Relaxed structures: Ge2SbGaTe5

Biaxial strain was applied to Ge2SbGaTe5 in the (0001) plane. Positive strain is tensile. Indices refer to the conventional cell of the ordered crystal (P3m1). The atoms and the rest of the lattice relaxed, so that the only stress is the imposed one.

Ge2SbGaTe5 (P3m1), -1.5% biaxial strain in the (0001) plane, relaxed in rev-vdW-DF2 (VASP):
{"group": "P3m1", "cell": {"a": 4.132, "c": 17.043}, "sites": [["Ga", "1a", 0, 0, 0.6765], ["Ge", "1b", "1/3", "2/3", 0.8894], ["Ge", "1c", "2/3", "1/3", 0.0982], ["Sb", "1a", 0, 0, 0.3236], ["Te", "1a", 0, 0, 0.9958], ["Te", "1b", "1/3", "2/3", 0.201], ["Te", "1b", "1/3", "2/3", 0.5947], ["Te", "1c", "2/3", "1/3", 0.4295], ["Te", "1c", "2/3", "1/3", 0.7912]]}

Ge2SbGaTe5 (P3m1), -0.75% biaxial strain in the (0001) plane, relaxed in rev-vdW-DF2 (VASP):
{"group": "P3m1", "cell": {"a": 4.163, "c": 16.91}, "sites": [["Ga", "1a", 0, 0, 0.6762], ["Ge", "1b", "1/3", "2/3", 0.8895], ["Ge", "1c", "2/3", "1/3", 0.0984], ["Sb", "1a", 0, 0, 0.324], ["Te", "1a", 0, 0, 0.9956], ["Te", "1b", "1/3", "2/3", 0.201], ["Te", "1b", "1/3", "2/3", 0.5945], ["Te", "1c", "2/3", "1/3", 0.4298], ["Te", "1c", "2/3", "1/3", 0.7909]]}

Ge2SbGaTe5 (P3m1), +0.75% biaxial strain in the (0001) plane, relaxed in rev-vdW-DF2 (VASP):
{"group": "P3m1", "cell": {"a": 4.226, "c": 16.624}, "sites": [["Ga", "1a", 0, 0, 0.6757], ["Ge", "1b", "1/3", "2/3", 0.8894], ["Ge", "1c", "2/3", "1/3", 0.0987], ["Sb", "1a", 0, 0, 0.3249], ["Te", "1a", 0, 0, 0.9952], ["Te", "1b", "1/3", "2/3", 0.201], ["Te", "1b", "1/3", "2/3", 0.5938], ["Te", "1c", "2/3", "1/3", 0.4307], ["Te", "1c", "2/3", "1/3", 0.7905]]}

Ge2SbGaTe5 (P3m1), +1.5% biaxial strain in the (0001) plane, relaxed in rev-vdW-DF2 (VASP):
{"group": "P3m1", "cell": {"a": 4.258, "c": 16.472}, "sites": [["Ga", "1a", 0, 0, 0.6755], ["Ge", "1b", "1/3", "2/3", 0.8894], ["Ge", "1c", "2/3", "1/3", 0.0987], ["Sb", "1a", 0, 0, 0.3254], ["Te", "1a", 0, 0, 0.9949], ["Te", "1b", "1/3", "2/3", 0.2009], ["Te", "1b", "1/3", "2/3", 0.5936], ["Te", "1c", "2/3", "1/3", 0.4313], ["Te", "1c", "2/3", "1/3", 0.7903]]}

Ge2SbGaTe5 (P3m1), +1.5% biaxial strain in the (0001) plane, other dimensions held, relaxed in rev-vdW-DF2 (VASP):
{"group": "P3m1", "cell": {"a": 4.258, "c": 16.769}, "sites": [["Ga", "1a", 0, 0, 0.6765], ["Ge", "1b", "1/3", "2/3", 0.89], ["Ge", "1c", "2/3", "1/3", 0.0982], ["Sb", "1a", 0, 0, 0.323], ["Te", "1a", 0, 0, 0.9959], ["Te", "1b", "1/3", "2/3", 0.2003], ["Te", "1b", "1/3", "2/3", 0.5962], ["Te", "1c", "2/3", "1/3", 0.4275], ["Te", "1c", "2/3", "1/3", 0.7924]]}
